Relaxed structures: Pb2TiSnO6

Hydrostatic pressure was applied to Pb2TiSnO6. The atoms and the lattice relaxed at each pressure.

Pb2TiSnO6 (P4/mmm), at 5 GPa, relaxed in PBE (VASP):
{"group": "P4/mmm", "cell": {"a": 4.019, "c": 7.986}, "sites": [["O", "2e", 0, 0.5, 0.5], ["O", "2f", 0, 0.5, 0], ["O", "2g", 0, 0, 0.2407], ["Pb", "2h", 0.5, 0.5, 0.2402], ["Sn", "1b", 0, 0, 0.5], ["Ti", "1a", 0, 0, 0]]}

Pb2TiSnO6 (P4/mmm), at 10 GPa, relaxed in PBE (VASP):
{"group": "P4/mmm", "cell": {"a": 3.984, "c": 7.92}, "sites": [["O", "2e", 0, 0.5, 0.5], ["O", "2f", 0, 0.5, 0], ["O", "2g", 0, 0, 0.2409], ["Pb", "2h", 0.5, 0.5, 0.2406], ["Sn", "1b", 0, 0, 0.5], ["Ti", "1a", 0, 0, 0]]}

Pb2TiSnO6 (P4/mmm), at 15 GPa, relaxed in PBE (VASP):
{"group": "P4/mmm", "cell": {"a": 3.952, "c": 7.86}, "sites": [["O", "2e", 0, 0.5, 0.5], ["O", "2f", 0, 0.5, 0], ["O", "2g", 0, 0, 0.2412], ["Pb", "2h", 0.5, 0.5, 0.241], ["Sn", "1b", 0, 0, 0.5], ["Ti", "1a", 0, 0, 0]]}
